Relaxed structures: GeSi2C2Sn

One point defect at a time was put into GeSi2C2Sn: Si vacancy; Sn vacancy. The perfect cell has 30 atoms. Its lattice was held, and the atoms relaxed.

GeSi2C2Sn (I-4m2), relaxed in PBEsol (GPAW):
{"group": "I-4m2", "cell": {"a": 3.475, "c": 15.267}, "sites": [["C", "4e", 0, 0, 0.3364], ["Ge", "2a", 0, 0, 0], ["Si", "4f", 0, 0.5, 0.6004], ["Sn", "2c", 0, 0.5, 0.25]]}

A neutral Si vacancy in GeSi2C2Sn (I-4m2), 30-atom cell, relaxed in r2SCAN (VASP):
29
Lattice="3.4938 6.9877 0 6.9877 -3.4938 0 -1.7469 5.2407 -7.5901" pbc="T T T"
Ge 5.263 5.345 -7.571
Ge 1.724 8.63 -7.571
Ge 1.752 4.776 -7.439
Ge 5.236 9.199 -7.439
Si 5.412 3.526 -6.053
Si 1.808 6.799 -6.082
Si 8.563 6.956 -6.053
Si 5.18 7.176 -6.082
C 7.129 3.465 -5.131
C 3.494 6.988 -5.143
C 6.846 7.016 -5.131
C -0.396 3.493 -5.046
C 3.89 3.495 -5.046
Sn 3.537 5.203 -3.867
Sn 3.451 8.772 -3.867
Sn 6.946 1.692 -3.843
Sn 3.536 1.802 -3.843
Sn 6.988 5.241 -3.843
C 1.744 1.76 -2.524
C 1.75 5.228 -2.524
C 8.723 5.229 -2.486
C 5.253 5.253 -2.486
C 5.241 1.747 -2.391
Si 1.747 3.494 -1.584
Si 5.204 -0.028 -1.512
Si 5.278 3.522 -1.512
Si 8.684 3.512 -1.546
Si 5.291 6.97 -1.546
Ge 0 0 -0.002

A neutral Si vacancy in GeSi2C2Sn (I-4m2), 30-atom cell, relaxed in PBEsol (GPAW):
29
Lattice="3.4754 6.9507 0 6.9507 -3.4754 0 -1.7377 5.213 -7.6334" pbc="T T T"
Ge 5.223 5.32 -7.62
Ge 1.728 8.581 -7.62
Ge 1.734 4.74 -7.439
Ge 5.217 9.162 -7.439
Si 5.375 3.512 -6.079
Si 1.801 6.768 -6.1
Si 8.526 6.915 -6.079
Si 5.15 7.133 -6.1
C 7.088 3.449 -5.151
C 3.475 6.951 -5.152
C 6.814 6.977 -5.151
C -0.348 3.47 -5.098
C 3.823 3.48 -5.098
Sn 6.911 1.678 -3.869
Sn 3.515 1.797 -3.869
Sn 3.519 5.174 -3.88
Sn 6.951 5.213 -3.867
Sn 3.432 8.728 -3.88
C 1.736 1.75 -2.547
C 1.739 5.201 -2.547
C 5.232 5.225 -2.506
C 8.669 5.201 -2.506
C 5.213 1.738 -2.424
Si 1.809 -0.008 -1.569
Si 1.738 3.475 -1.606
Si 8.617 3.484 -1.569
Si 5.147 -0.024 -1.536
Si 5.279 3.5 -1.536
Ge 3.475 6.951 -0.008

A neutral Sn vacancy in GeSi2C2Sn (I-4m2), 30-atom cell, relaxed in r2SCAN (VASP):
{"group": "I-4", "cell": {"a": 7.812, "c": 15.18}, "sites": [["C", "4e", 0, 0, 0.3365], ["C", "8g", 0.1007, 0.7011, 0.164], ["C", "8g", 0.1062, 0.7125, 0.845], ["Ge", "2a", 0, 0, 0], ["Ge", "8g", 0.1021, 0.7025, 0.4994], ["Si", "4f", 0, 0.5, 0.1019], ["Si", "8g", 0.0949, 0.2042, 0.8959], ["Si", "8g", 0.0993, 0.207, 0.6038], ["Sn", "8g", 0.1071, 0.1963, 0.2492]]}

A neutral Sn vacancy in GeSi2C2Sn (I-4m2), 30-atom cell, relaxed in PBEsol (GPAW):
{"group": "I-4", "cell": {"a": 7.771, "c": 15.267}, "sites": [["C", "4f", 0, 0.5, 0.5857], ["C", "8g", 0.1008, 0.2005, 0.4147], ["C", "8g", 0.1052, 0.2115, 0.0935], ["Ge", "2c", 0, 0.5, 0.25], ["Ge", "8g", 0.1035, 0.204, 0.749], ["Si", "4e", 0, 0, 0.353], ["Si", "8g", 0.0959, 0.7036, 0.1443], ["Si", "8g", 0.0976, 0.7076, 0.8558], ["Sn", "8g", 0.107, 0.6964, 0.499]]}
